Relaxed structures: CaHgSn

The outermost plane of Hg on both faces of a (10-10) film of CaHgSn was replaced by Ag, Cd or Au. The film has 12 atoms in its cell. They relaxed, at the in-plane lattice that an earlier step gave it.

A (10-10) film of CaHgSn, about 8 Å thick, relaxed in PBEsol:
12
Lattice="4.8055 0 0 0 7.6522 0 0 0 19.9361" pbc="T T F"
Sn 0 5.597 6.362
Hg 0 2.752 6.457
Ca 2.403 7.509 7.609
Ca 2.403 3.871 8.035
Sn 0 1.481 9.088
Hg 0 5.961 9.226
Hg 2.403 2.135 10.71
Sn 2.403 5.307 10.848
Ca 0 0.045 11.901
Ca 0 3.683 12.328
Hg 2.403 6.578 13.479
Sn 2.403 1.771 13.575

A (10-10) film of CaHgSn, about 8 Å thick, relaxed in r2SCAN:
12
Lattice="4.8055 0 0 0 7.6522 0 0 0 19.9361" pbc="T T F"
Sn 0 5.592 6.321
Hg 0 2.744 6.395
Ca 2.403 7.509 7.536
Ca 2.403 3.866 8.028
Sn 0 1.485 9.07
Hg 0 5.975 9.202
Hg 2.403 2.149 10.734
Sn 2.403 5.311 10.866
Ca 0 0.04 11.908
Ca 0 3.683 12.4
Hg 2.403 6.571 13.541
Sn 2.403 1.766 13.615

A (10-10) film of CaHgSn, about 8 Å thick, with Ag for the outermost Hg, relaxed in PBEsol:
12
Lattice="4.8055 0 0 0 7.6522 0 0 0 20.2045" pbc="T T F"
Sn 0 5.546 6.535
Ag 0 2.818 6.82
Ca 2.403 7.5 7.835
Ca 2.403 3.884 8.198
Sn 0 1.496 9.207
Hg 0 5.927 9.386
Hg 2.403 2.101 10.819
Sn 2.403 5.322 10.998
Ca 0 0.058 12.006
Ca 0 3.674 12.369
Ag 2.403 6.644 13.384
Sn 2.403 1.72 13.669

A (10-10) film of CaHgSn, about 8 Å thick, with Ag for the outermost Hg, relaxed in r2SCAN:
12
Lattice="4.8055 0 0 0 7.6522 0 0 0 20.2045" pbc="T T F"
Sn 0 5.538 6.477
Ag 0 2.796 6.771
Ca 2.403 7.507 7.772
Ca 2.403 3.878 8.193
Sn 0 1.504 9.202
Hg 0 5.947 9.348
Hg 2.403 2.121 10.856
Sn 2.403 5.33 11.003
Ca 0 0.052 12.011
Ca 0 3.681 12.432
Ag 2.403 6.623 13.434
Sn 2.403 1.712 13.727

A (10-10) film of CaHgSn, about 8 Å thick, with Cd for the outermost Hg, relaxed in PBEsol:
12
Lattice="4.8055 0 0 0 7.6522 0 0 0 20.2045" pbc="T T F"
Cd 0 2.695 6.538
Sn 0 5.552 6.512
Ca 2.403 7.514 7.741
Ca 2.403 3.896 8.207
Sn 0 1.527 9.192
Hg 0 5.987 9.364
Hg 2.403 2.161 10.841
Sn 2.403 5.353 11.012
Ca 0 0.07 11.998
Ca 0 3.688 12.464
Sn 2.403 1.726 13.692
Cd 2.403 6.522 13.666

A (10-10) film of CaHgSn, about 8 Å thick, with Cd for the outermost Hg, relaxed in r2SCAN:
12
Lattice="4.8055 0 0 0 7.6522 0 0 0 20.2045" pbc="T T F"
Cd 0 2.689 6.495
Sn 0 5.541 6.464
Ca 2.403 7.518 7.661
Ca 2.403 3.891 8.211
Sn 0 1.529 9.17
Hg 0 6.002 9.332
Hg 2.403 2.176 10.872
Sn 2.403 5.355 11.035
Ca 0 0.065 11.993
Ca 0 3.692 12.544
Sn 2.403 1.715 13.74
Cd 2.403 6.515 13.709

A (10-10) film of CaHgSn, about 8 Å thick, with Au for the outermost Hg, relaxed in PBEsol:
12
Lattice="4.8055 0 0 0 7.6522 0 0 0 20.2045" pbc="T T F"
Sn 0 5.54 6.478
Au 0 2.892 6.979
Ca 2.403 7.51 7.81
Ca 2.403 3.862 8.18
Sn 0 1.448 9.253
Hg 0 5.92 9.355
Hg 2.403 2.094 10.85
Sn 2.403 5.274 10.951
Ca 0 0.036 12.025
Ca 0 3.683 12.394
Au 2.403 6.718 13.225
Sn 2.403 1.714 13.727

A (10-10) film of CaHgSn, about 8 Å thick, with Au for the outermost Hg, relaxed in r2SCAN:
12
Lattice="4.8055 0 0 0 7.6522 0 0 0 20.2045" pbc="T T F"
Sn 0 5.52 6.416
Au 0 2.872 6.947
Ca 2.403 7.524 7.728
Ca 2.403 3.86 8.175
Sn 0 1.452 9.25
Hg 0 5.944 9.316
Hg 2.403 2.118 10.889
Sn 2.403 5.278 10.954
Ca 0 0.034 12.029
Ca 0 3.698 12.477
Au 2.403 6.698 13.258
Sn 2.403 1.694 13.789
